Crystal record: NbAu (P4/mmm)

This crystal was modelled from Ta (Im-3m) by making a 4 + 4 superlattice of Ta and Nb (001) planes, then rearranging the Nb and Ta atoms into a pattern of space group Pm-3m, then replacing Ta by Au.

The geometry is from PBE (GPAW, 550 eV cutoff) under symmetry constraints. Values from the machine-learned potential MACE-MPA-0 follow a separate relaxation.

Computing times, on virtual CPUs of a shared server
Method | k-points | One run
PBE (GPAW) | 11×11×11 | 53 s on 2 CPUs
rSCAN (VASP) | 11×11×11 | not given
MACE-MPA-0 | n/a | under 1 s on 1 CPU
One run is the wall time to compute the 2-atom cell from scratch, at fixed geometry with those k-points, plus any analysis of its bands, orbitals and charges, which differs between methods.

The cell's proportions changed by 28% as it relaxed. A machine-learned potential finds that this structure, once disturbed, distorts and gains at least 161 meV per atom. The density of states is a broadened average over interpolated bands, and can be 20% or more from the value at the Fermi level itself. The Fermi velocity is from interpolated bands, which at times puts it 10 to 20% too low.

Property | Method and value
Formation energy (eV/atom) | PBE gives 0.021, MACE-MPA-0 gives 0.045
Volume per atom (Å³) | PBE gives 18.09, MACE-MPA-0 gives 18.21
Density of states at E_F (states/eV per atom) | PBE gives 0.99
Highest phonon at Γ (cm⁻¹) | MACE-MPA-0 gives 129
Mean Fermi velocity (10⁵ m/s) | PBE gives 5.1

It has no band gap in PBE, and the states at the Fermi level are mainly Nb d.

At 0 K, PBE in the program VASP finds no imaginary vibration at the zone centre, though MACE-MPA-0 finds it unstable against strain. In PBE it is unstable against its elements.

The crystal is tetragonal (P4/mmm). Its primitive cell in POSCAR format:
NbAu
1.0
3.5953 0 0
0 3.5953 0
0 0 2.7991
Nb Au
1 1
Direct
0 0 0.0034
0.5 0.5 0.5034